Relaxed structures: La4BiSb

In La4BiSb, one Sb atom in 5 was replaced by Si, As or Sn. All runs used one cell of 30 atoms, in which the atoms and the lattice relaxed.

Si substituting for Sb in La4BiSb (I4mm), 1 in 5, relaxed in PBE:
{"group": "I4", "cell": {"a": 10.459, "c": 18.309}, "sites": [["Bi", "2a", 0, 0, 0.5363], ["Bi", "8c", 0.0999, 0.2994, 0.0383], ["La", "2a", 0, 0, 0.0902], ["La", "2a", 0, 0, 0.7222], ["La", "4b", 0, 0.5, 0.3988], ["La", "8c", 0.0979, 0.2889, 0.2245], ["La", "8c", 0.0991, 0.8008, 0.3935], ["La", "8c", 0.0997, 0.2999, 0.5808], ["La", "8c", 0.1012, 0.8011, 0.8979], ["Sb", "8c", 0.096, 0.3007, 0.7615], ["Si", "2a", 0, 0, 0.2678]]}

As substituting for Sb in La4BiSb (I4mm), 1 in 5, relaxed in PBE:
{"group": "I4", "cell": {"a": 10.435, "c": 18.336}, "sites": [["As", "2a", 0, 0, 0.4654], ["Bi", "2a", 0, 0, 0.7378], ["Bi", "8c", 0.1002, 0.2994, 0.2379], ["La", "2a", 0, 0, 0.2875], ["La", "2a", 0, 0, 0.9227], ["La", "4b", 0, 0.5, 0.0983], ["La", "8c", 0.0976, 0.802, 0.5954], ["La", "8c", 0.0983, 0.2905, 0.4239], ["La", "8c", 0.1, 0.3002, 0.7813], ["La", "8c", 0.1016, 0.8005, 0.0973], ["Sb", "8c", 0.0971, 0.3015, 0.9617]]}

Sn substituting for Sb in La4BiSb (I4mm), 1 in 5, relaxed in PBE:
{"group": "I4", "cell": {"a": 10.503, "c": 18.397}, "sites": [["Bi", "2a", 0, 0, 0.7363], ["Bi", "8c", 0.0996, 0.3001, 0.2385], ["La", "2a", 0, 0, 0.2826], ["La", "2a", 0, 0, 0.9223], ["La", "4b", 0, 0.5, 0.098], ["La", "8c", 0.0996, 0.8002, 0.0982], ["La", "8c", 0.0998, 0.2995, 0.7809], ["La", "8c", 0.1001, 0.3001, 0.4234], ["La", "8c", 0.1024, 0.7972, 0.5968], ["Sb", "8c", 0.0994, 0.2991, 0.962], ["Sn", "2a", 0, 0, 0.4637]]}
